Crystal record: Cd2MnSiO6 (Fm-3m)

This crystal was modelled from Ca2TiSiO6 (Fm-3m) by replacing Ca by Cd, then replacing Ti by Mn.

Structure relaxed by PBEsol in our DFT code. Also run on that structure: r2SCAN (our DFT code) and LDA (VASP). Relaxed separately: the machine-learned potential MACE-MPA-0.

Computing times, on virtual CPUs of a shared Intel Xeon (Granite Rapids) server
Method | k-points | One run
PBEsol (our DFT code) | 8×8×8 | 50 s on 1 CPU
LDA (VASP) | 8×8×8 | not given
r2SCAN (our DFT code) | 8×8×8 | 2.1 min on 1 CPU
MACE-MPA-0 | n/a | under 1 s on 1 CPU
One run is the wall time to compute the 10-atom cell from scratch, at fixed geometry with those k-points, plus any analysis of its bands, orbitals and charges, which differs between methods.

A machine-learned potential finds that this structure, once disturbed, distorts and gains at least 119 meV per atom. The formation energy's elemental references include antiferromagnetic fcc Mn. Bulk Cd2MnSiO6 was computed with parallel spins. At its relaxed geometry under PBEsol, the lower of two antiparallel starts ends about 70 meV per magnetic atom lower, so the moment, gap and stability given are not the ground state's.

The crystal is cubic, Fm-3m (No. 225), with a = 7.293 Å. Its sites are O 24e (0, 0, 0.244); Si 4a (0, 0, 0); Cd 8c (1/4, 1/4, 1/4); Mn 4b (0, 0, 1/2). Mn has 6 O at 1.87 Å; Si has 6 O at 1.78 Å.

Property | Method and value
Band gap (eV) | PBEsol gives 0.43, r2SCAN gives 0.90, LDA gives 0.25
Formation energy (eV/atom) | PBEsol gives −1.598
Spin moment per atom (μB) | PBEsol gives 0.30, r2SCAN gives 0.30, LDA gives 0.30
Volume per atom (Å³) | PBEsol gives 9.70, MACE-MPA-0 gives 10.20
Bulk modulus (GPa) | MACE-MPA-0 gives 169
Harmonic-mean electron mass (m_e) | PBEsol gives 0.233, r2SCAN gives 0.675
Harmonic-mean hole mass (m_e) | r2SCAN gives 1.31

In PBEsol the valence edge is mainly O p and Mn d; the conduction edge is mainly Cd s.

At 0 K, MACE-MPA-0 finds it unstable, with imaginary vibration at the zone centre (down to 280i cm⁻¹).